Crystal record: ZnMgGa2Ge2 (P3m1)

ZnMgGa2Ge2 was built from LiMgGa2Ge2 (P3m1; itself made from LiGaGe by substitution) by replacing Li by Zn.

The geometry is from PBEsol (GPAW, 550 eV cutoff) under symmetry constraints. Values from the machine-learned potential PET-OMat-S follow a separate relaxation.

Computing times, on virtual CPUs of a shared server
Method | k-points | One run
PBEsol (GPAW) | 10×10×6 | 1.8 min on 2 CPUs
PET-OMat-S | n/a | under 1 s on 1 CPU
One run is the wall time to compute the 6-atom cell from scratch, at fixed geometry with those k-points, plus any analysis of its bands, orbitals and charges, which differs between methods.

A machine-learned potential finds that this structure, once disturbed, distorts and gains at least 19 meV per atom. The density of states is a broadened average over interpolated bands, and can be 20% or more from the value at the Fermi level itself.

Method | Formation energy (eV/atom) | Volume per atom (Å³) | Density of states at E_F (states/eV per atom)
PBEsol | 0.034 | 18.56 | 0.33
PET-OMat-S | 0.027 | 19.65 | n/a

It has no band gap in PBEsol. Local-orbital PBE in the program CP2K has no result, as it failed a test of convergence.

At 0 K, PET-OMat-S finds almost no stiffness against one strain. In PBEsol it is unstable against its elements.

The crystal is trigonal (P3m1). Its primitive cell in POSCAR format:
ZnMgGa2Ge2
1.0
0 3.8083 2.1988
0 -3.8083 2.1988
6.6477 0 0
Zn Mg Ga Ge
1 1 2 2
Direct
0 0 0.7395
0 0 0.2434
0.6667 0.3333 0.4598
0.3333 0.6667 0.9465
0.3333 0.6667 0.5576
0.6667 0.3333 0.0532